LaYFe2O6 (Pmc21)

The starting structure is that of DyYFe2O6 (Pmc21), with Dy replaced by La.

Method
VASP relaxed the atoms and the lattice in PBE+U, with PBE PAW potentials (O, Fe_pv, Y_sv, La), a 520 eV cutoff, Gaussian smearing of 0.05 eV, U = 5.3 eV on Fe d and 3×4×4 k-points along the computed cell's own vectors. r2SCAN was run once at that geometry, with no U, from the same starting spins. The spins are collinear and spin–orbit coupling is left out, so no moment has an orbital part. An atom's moment is the part within a sphere round it, so the atoms' moments needn't add up to the cell's. In a test, such moments on V to Ni lay typically 0.2 to 0.4 μB from measured ordered moments. In a test, a search of spin orders like the one below ended with antiparallel spins for three in four known antiferromagnets, and with parallel ones for seven in eight ferromagnets.

Computing times, on virtual CPUs of a shared Intel Xeon server
Method | k-points | Work | Runs | Total CPU time
PBE+U (VASP) | 3×4×4 | 1 cell of 20 atoms, relaxed | 8 | 3.5 h
r2SCAN (VASP) | 3×4×4 | 1 cell of 20 atoms, fixed geometry | 1 | 76 min
A total includes any relaxation, mostly from another method's geometry, and further runs for band edges, spin states, other properties or references, whose cells and meshes can differ.

The PBE+U formation energy is against the pure elements, each relaxed by the same method but with no U on Fe. It includes the fitted corrections of Wang et al. (2021) that the Materials Project uses: −0.687 eV for each O and −2.256 eV for each Fe. In a test on known compounds, such values lay typically 0.05 eV per atom from measured enthalpies, and over 0.18 in one case of ten. It doesn't show whether the crystal is stable against other compounds.

Structure
The crystal is orthorhombic (Pmc21). Its 20-atom cell in POSCAR format:
LaYFe2O6
1.0
7.832 0 0
0 5.4424 0
0 0 5.6495
O Fe Y La
12 4 2 2
Direct
0.8117 0.5483 0.7989
0.1883 0.4517 0.2989
0.2907 0.9483 0.2004
0.7093 0.0517 0.7004
0.7093 0.9483 0.2004
0.2907 0.0517 0.7004
0.1883 0.5483 0.7989
0.8117 0.4517 0.2989
0 0.8637 0.4583
0 0.1363 0.9583
0.5 0.6692 0.5214
0.5 0.3308 0.0214
0.7577 0.2464 0.0022
0.2423 0.7536 0.5022
0.2423 0.2464 0.0022
0.7577 0.7536 0.5022
0 0.7337 0.065
0 0.2663 0.565
0.5 0.7617 0.9522
0.5 0.2383 0.4522

Spin moments in μB, in the same order of atoms:
PBE+U: 0.00 0.00 −0.01 −0.01 0.01 0.01 0.00 0.00 0.00 0.00 0.00 0.00 4.22 4.22 −4.22 −4.22 0.00 0.00 0.00 0.00
r2SCAN: 0.00 0.00 −0.02 −0.02 0.02 0.02 0.00 0.00 0.00 0.00 0.00 0.00 4.00 4.00 −4.00 −4.00 0.00 0.00 0.00 0.00

Results
Net spin moment of the 20-atom cell: PBE+U gives 0.00 μB, r2SCAN gives 0.00 μB
Formation energy: PBE+U gives −2.872 eV/atom
Volume: PBE+U gives 12.04 Å³ per atom

In PBE+U the state given has antiparallel spins that cancel, and a gap at the computed k-points. Its spins started with sizes of 5 μB on Fe. The crystal was first relaxed from a start with parallel spins, and two other patterns of signs were then tried at that geometry. The lower lay 177 meV per atom of Fe below the first state, so it was relaxed in its turn and is the one given. The first had parallel spins, with a net moment of 20.00 μB for this cell. An order that wasn't tried may lie lower. The relaxation kept the symmetry of the atoms and their starting spins. Any distortions of under 0.02 Å were then averaged out.